Computed properties of Ta3VC2 (Pm)

Ta3VC2 was built from Ta3NbC2 (Pm; itself made from Ta2C by substitution) by replacing Nb by V.

Structure relaxed by r2SCAN in our DFT code. Relaxed separately: PBEsol (our DFT code).

Computing times, on virtual CPUs of a shared AMD EPYC server
Method | k-points | One run
r2SCAN (our DFT code) | 8×12×7 | 1.7 min on 1 CPU
PBEsol (our DFT code) | 8×12×7 | 69 s on 1 CPU
SCAN (VASP) | 8×12×7 | not given
HSE06 (our DFT code) | 7×10×6 | 74 s on 4 CPUs
PBEsol+DMFT (w2dynamics) | 12×8×6 | not given
One run is the wall time to compute the 6-atom cell from scratch, at fixed geometry with those k-points, plus any analysis of its bands, orbitals and charges, which differs between methods. DMFT's k-points and times are for primitive cells, which can have fewer atoms, and one run covers its bands and all the iterations of its loop.

The formation energy's elemental references include diamond-cubic C. The plasma energy is the unscreened one, from the bands' slopes on the Fermi surface, which was sampled on a fine grid of its own, and not on the k-mesh. It is not the plasmon's energy, which is shifted by transitions between bands. Among metals that have been measured, Drude fits to optical data mostly come within 10% of such values for simple and noble metals. They are up to about 40% lower for transition metals and their compounds, and lower still for strongly correlated ones. The mean over directions is a root mean square. Spin-orbit coupling can matter with Ta: in tests on metals with 5d elements, it lowered the plasma energy by 5% typically and 17% at most. The resistivity is only the part that phonons cause in a perfect, ordered crystal, by the Boltzmann equation with harmonic phonons and no thermal expansion. In tests, half of 74 compounds measured 1.1 to 2 times r2SCAN's value, or 1.2 to 2.1 times PBEsol's, in part from their defects. A quarter measured more, carbides often several times as much, and a few about a third less than was computed. Spin-orbit coupling is left out, and can matter with Ta: in tests with Ta, W, Re, Ir and Pt, leaving it out put the resistivity 4 to 36% low. The mean over directions is the inverse of the mean conductivity, and is near a polycrystal's value.

Property | Method and value
Formation energy (eV/atom) | r2SCAN gives −0.659, PBEsol gives −0.595
Volume per atom (Å³) | r2SCAN gives 13.13, PBEsol gives 12.93
Resistivity from phonons at 300 K (mean over directions), in μΩ cm | r2SCAN gives 20.2, PBEsol gives 22.1
Drude plasma energy (mean over directions), in eV | r2SCAN gives 3.25, PBEsol gives 3.00

It has no band gap in r2SCAN, and the states at the Fermi level are mainly Ta d and V d. It has none in HSE06 either. Dynamical mean-field theory (PBEsol+DMFT in w2dynamics; U = 4.9 eV and J = 0.64 eV on V d) describes the paramagnet at 600 K. Such results depend on U and J. The paramagnet is a Fermi liquid. It has a mass enhancement of 1.1 and no large unscreened d moment.

At 0 K, r2SCAN finds no imaginary vibration in a supercell of 96 atoms.

The crystal is monoclinic (Pm). Its primitive cell in POSCAR format:
Ta3VC2
1.0
4.8559 0 -0.02
0 3.0691 0
-0.0218 0 5.2843
C V Ta
2 1 3
Direct
0.0033 0 0.9943
0.0114 0.5 0.5056
0.2393 0 0.6684
0.7403 0.5 0.8284
0.2573 0.5 0.1687
0.7483 0 0.3346